Relaxed structures: BaHfAs2O8

In BaHfAs2O8, every Hf atom was replaced by Ti or Zr. Each began in the structure of BaHfAs2O8, and the atoms and the lattice relaxed within its symmetry.

BaHfAs2O8 (P-3), relaxed in PBEsol (VASP):
{"group": "P-3", "cell": {"a": 5.32, "c": 7.566}, "sites": [["As", "2d", "1/3", "2/3", 0.2535], ["Ba", "1a", 0, 0, 0], ["Hf", "1b", 0, 0, 0.5], ["O", "2d", "1/3", "2/3", 0.0321], ["O", "6g", 0.0801, 0.331, 0.3301]]}

BaHfAs2O8 (P-3), relaxed in LDA (GPAW):
{"group": "P-3", "cell": {"a": 5.225, "c": 7.499}, "sites": [["As", "2d", "1/3", "2/3", 0.2522], ["Ba", "1a", 0, 0, 0], ["Hf", "1b", 0, 0, 0.5], ["O", "2d", "1/3", "2/3", 0.0299], ["O", "6g", 0.067, 0.3312, 0.329]]}

BaHfAs2O8 (P-3), relaxed in MS0 (VASP):
{"group": "P-3", "cell": {"a": 5.327, "c": 7.706}, "sites": [["As", "2d", "1/3", "2/3", 0.2597], ["Ba", "1a", 0, 0, 0], ["Hf", "1b", 0, 0, 0.5], ["O", "2d", "1/3", "2/3", 0.0421], ["O", "6g", 0.0803, 0.3318, 0.3338]]}

BaTiAs2O8 (P-3), relaxed in PBEsol (VASP):
{"group": "P-3", "cell": {"a": 5.124, "c": 7.548}, "sites": [["As", "2d", "1/3", "2/3", 0.2734], ["Ba", "1a", 0, 0, 0], ["O", "2d", "1/3", "2/3", 0.0508], ["O", "6g", 0.0496, 0.322, 0.3436], ["Ti", "1b", 0, 0, 0.5]]}

BaTiAs2O8 (P-3), relaxed in MS0 (VASP):
{"group": "P-3", "cell": {"a": 5.143, "c": 7.713}, "sites": [["As", "2d", "1/3", "2/3", 0.2779], ["Ba", "1a", 0, 0, 0], ["O", "2d", "1/3", "2/3", 0.06], ["O", "6g", 0.052, 0.3233, 0.3462], ["Ti", "1b", 0, 0, 0.5]]}

BaZrAs2O8 (P-3), relaxed in PBEsol (VASP):
{"group": "P-3", "cell": {"a": 5.374, "c": 7.541}, "sites": [["As", "2d", "1/3", "2/3", 0.2485], ["Ba", "1a", 0, 0, 0], ["O", "2d", "1/3", "2/3", 0.0264], ["O", "6g", 0.0898, 0.3323, 0.3266], ["Zr", "1b", 0, 0, 0.5]]}

BaZrAs2O8 (P-3), relaxed in LDA (GPAW):
{"group": "P-3", "cell": {"a": 5.276, "c": 7.454}, "sites": [["As", "2d", "1/3", "2/3", 0.2481], ["Ba", "1a", 0, 0, 0], ["O", "2d", "1/3", "2/3", 0.0245], ["O", "6g", 0.0786, 0.3316, 0.3269], ["Zr", "1b", 0, 0, 0.5]]}

BaZrAs2O8 (P-3), relaxed in MS0 (VASP):
{"group": "P-3", "cell": {"a": 5.371, "c": 7.707}, "sites": [["As", "2d", "1/3", "2/3", 0.2551], ["Ba", "1a", 0, 0, 0], ["O", "2d", "1/3", "2/3", 0.0377], ["O", "6g", 0.0859, 0.3336, 0.3303], ["Zr", "1b", 0, 0, 0.5]]}
